Relaxed structures: LiAgSe

One point defect at a time was put into LiAgSe: Ag-on-Li antisite (4-fold site); Li interstitial. The perfect cell has 24 atoms. Its lattice was held, and the atoms relaxed.

A neutral Ag-on-Li antisite (4-fold site) in LiAgSe (P21), 24-atom cell, relaxed in PBEsol (VASP):
24
Lattice="4.0186 0 6.6971 0 7.8646 0 -4.1902 0 6.8044" pbc="T T T"
Li 0.726 3.477 2.677
Se 1.195 0.991 3.136
Se -1.333 4.856 3.657
Li -0.84 7.337 4.06
Ag -1.169 2.588 5.109
Li 0.945 5.123 5.277
Ag 1.094 0.644 5.793
Ag -2.74 0.447 6.116
Se 3.206 6.986 6.558
Se -0.68 6.685 6.679
Se -3.686 2.936 6.769
Se 0.83 3.043 6.895
Ag -1.505 4.174 7.554
Ag 2.836 4.692 7.758
Li 2.995 1.27 8.095
Ag -0.87 1.168 8.152
Ag -2.981 6.548 8.463
Ag 1.032 6.668 8.732
Li 0.701 3.484 9.456
Se -1.417 4.971 10.129
Se 1.208 1.018 10.164
Li -0.972 7.49 10.786
Ag -1.373 2.64 11.44
Li 0.567 5.14 12.062

A neutral Li interstitial in LiAgSe (P21), 24-atom cell, relaxed in PBEsol (VASP):
25
Lattice="4.0186 0 6.6971 0 7.8646 0 -4.1902 0 6.8044" pbc="T T T"
Li 0.9 3.382 2.737
Se 0.932 0.763 3.083
Se -1.049 4.648 3.734
Li -1.078 7.189 3.824
Ag -1.178 2.306 4.88
Li 1.003 5.155 5.271
Li -3.094 5.156 5.353
Ag 1.066 0.855 5.743
Ag -3.37 0.838 5.828
Ag 2.972 2.885 6.015
Se 2.954 6.868 6.184
Se -1.148 7.2 6.375
Se -2.893 3.257 7.041
Se 0.646 3.277 6.966
Li -1.098 1.446 7.798
Ag 2.96 4.835 7.911
Ag -1.119 5.048 7.982
Ag 0.996 6.838 8.013
Li 2.939 1.171 8.109
Ag -3.251 6.81 8.074
Li 0.986 3.401 9.471
Se 0.914 0.783 9.842
Li -1.163 6.9 10.264
Li -1.17 1.833 10.541
Se -1.135 4.329 10.501
